Relaxed structures: B2NP

A uniaxial stress strained B2NP along [1-100]. Positive strain is tensile. Indices refer to the conventional cell of the ordered crystal (P3m1). The atoms and the rest of the lattice relaxed, so that the only stress is the imposed one.

B2NP (P3m1), +0.8% uniaxial strain along [1-100], relaxed in PBEsol (Quantum ESPRESSO):
{"group": "Cm", "cell": {"a": 5.021, "b": 2.871, "c": 4.85, "beta": 90.07}, "sites": [["B", "2a", 0.3334, 0, 0.0396], ["B", "2a", 0.4986, 0.5, 0.468], ["N", "2a", 0.3338, 0, 0.3677], ["P", "2a", 0.0009, 0, 0.8748]]}

B2NP (P3m1), +1.6% uniaxial strain along [1-100], relaxed in PBEsol (Quantum ESPRESSO):
{"group": "Cm", "cell": {"a": 5.061, "b": 2.867, "c": 4.847, "beta": 90.15}, "sites": [["B", "2a", 0.3335, 0, 0.0392], ["B", "2a", 0.4969, 0.5, 0.4682], ["N", "2a", 0.3345, 0, 0.3676], ["P", "2a", 0.0018, 0, 0.875]]}

B2NP (P3m1), +2.4% uniaxial strain along [1-100], relaxed in PBEsol (Quantum ESPRESSO):
{"group": "Cm", "cell": {"a": 5.101, "b": 2.861, "c": 4.845, "beta": 90.27}, "sites": [["B", "2a", 0.3337, 0, 0.0389], ["B", "2a", 0.4948, 0.5, 0.4684], ["N", "2a", 0.3355, 0, 0.3674], ["P", "2a", 0.0027, 0, 0.8753]]}

B2NP (P3m1), +2.4% uniaxial strain along [1-100], other dimensions held, relaxed in PBEsol (Quantum ESPRESSO):
{"group": "Cm", "cell": {"a": 5.101, "b": 2.876, "c": 4.853, "beta": 90.0}, "sites": [["B", "2a", 0.3334, 0, 0.9612], ["B", "2a", 0.4959, 0.5, 0.5315], ["N", "2a", 0.3351, 0, 0.6327], ["P", "2a", 0.0023, 0, 0.1245]]}
